Relaxed structures: Ba2Bi2O5

In Ba2Bi2O5, every Bi atom was replaced by Sc, Y, In or La. Each began in the structure of Ba2Bi2O5, and the atoms and the lattice relaxed within its symmetry.

Ba2Bi2O5 (P21/c), relaxed in SCAN (VASP):
{"group": "P2_1/c", "cell": {"a": 7.404, "b": 7.535, "c": 6.13, "beta": 100.85}, "sites": [["Ba", "4e", 0.3658, 0.0758, 0.2228], ["Bi", "4e", 0.1276, 0.6211, 0.2245], ["O", "2a", 0, 0, 0], ["O", "4e", 0.3089, 0.7299, 0.963], ["O", "4e", 0.3138, 0.0885, 0.7548]]}

Ba2Sc2O5 (P21/c), unstable to distortion according to a learned potential, relaxed in PBEsol (VASP):
{"group": "P2_1/c", "cell": {"a": 8.999, "b": 7.183, "c": 6.216, "beta": 105.95}, "sites": [["Ba", "4e", 0.37, 0.0595, 0.7112], ["O", "2a", 0, 0, 0], ["O", "4e", 0.2682, 0.7154, 0.9238], ["O", "4e", 0.3648, 0.0916, 0.1331], ["Sc", "4e", 0.2041, 0.6, 0.6206]]}

Ba2Y2O5 (P21/c), relaxed in PBEsol (VASP) (doubtful: the cell's symmetry or starting geometry may have kept it from a lower structure):
{"group": "P2_1/c", "cell": {"a": 9.295, "b": 7.408, "c": 6.49, "beta": 103.03}, "sites": [["Ba", "4e", 0.3822, 0.0831, 0.7359], ["O", "2a", 0, 0, 0], ["O", "4e", 0.2638, 0.6698, 0.9905], ["O", "4e", 0.3715, 0.083, 0.1291], ["Y", "4e", 0.2012, 0.6052, 0.6574]]}

Ba2In2O5 (P21/c), unstable to distortion according to a learned potential, relaxed in r2SCAN (VASP):
{"group": "P2_1/c", "cell": {"a": 9.273, "b": 7.295, "c": 6.31, "beta": 105.22}, "sites": [["Ba", "4e", 0.3742, 0.0572, 0.7136], ["In", "4e", 0.2048, 0.5959, 0.6219], ["O", "2a", 0, 0, 0], ["O", "4e", 0.2809, 0.716, 0.9262], ["O", "4e", 0.37, 0.098, 0.1348]]}

Ba2In2O5 (P21/c), unstable to distortion according to a learned potential, relaxed in PBEsol (VASP):
{"group": "P2_1/c", "cell": {"a": 9.287, "b": 7.202, "c": 6.299, "beta": 105.48}, "sites": [["Ba", "4e", 0.3761, 0.055, 0.7145], ["In", "4e", 0.2052, 0.5944, 0.6187], ["O", "2a", 0, 0, 0], ["O", "4e", 0.2838, 0.7151, 0.9246], ["O", "4e", 0.3709, 0.1003, 0.1285]]}

Ba2La2O5 (P21/c), relaxed in PBEsol (VASP):
{"group": "P2_1/c", "cell": {"a": 7.222, "b": 7.088, "c": 7.016, "beta": 118.03}, "sites": [["Ba", "4e", 0.4298, 0.0528, 0.2053], ["La", "4e", 0.0255, 0.6852, 0.1995], ["O", "2a", 0, 0, 0], ["O", "4e", 0.1796, 0.1188, 0.6864], ["O", "4e", 0.3529, 0.7167, 0.9253]]}

Ba2La2O5 (P21/c), relaxed in SCAN (VASP):
{"group": "P2_1/c", "cell": {"a": 7.28, "b": 7.147, "c": 7.064, "beta": 118.05}, "sites": [["Ba", "4e", 0.4296, 0.0521, 0.2049], ["La", "4e", 0.0257, 0.6844, 0.2002], ["O", "2a", 0, 0, 0], ["O", "4e", 0.1786, 0.1197, 0.6863], ["O", "4e", 0.3512, 0.7176, 0.9252]]}

Ba2Y2O5 (P21/c), held on the lattice of Ba2Bi2O5, relaxed in r2SCAN (VASP):
{"group": "P2_1/c", "cell": {"a": 7.415, "b": 7.542, "c": 6.168, "beta": 100.64}, "sites": [["Ba", "4e", 0.3389, 0.0738, 0.2136], ["O", "2a", 0, 0, 0], ["O", "4e", 0.1644, 0.1166, 0.5514], ["O", "4e", 0.3145, 0.749, 0.4702], ["Y", "4e", 0.1139, 0.6463, 0.1802]]}

Ba2Y2O5 (P21/c), held on the lattice of Ba2Bi2O5, relaxed in PBEsol (VASP):
{"group": "P2_1/c", "cell": {"a": 7.363, "b": 7.443, "c": 6.163, "beta": 101.78}, "sites": [["Ba", "4e", 0.3375, 0.0757, 0.2138], ["O", "2a", 0, 0, 0], ["O", "4e", 0.1669, 0.1158, 0.55], ["O", "4e", 0.3165, 0.7478, 0.4724], ["Y", "4e", 0.1161, 0.6492, 0.1754]]}
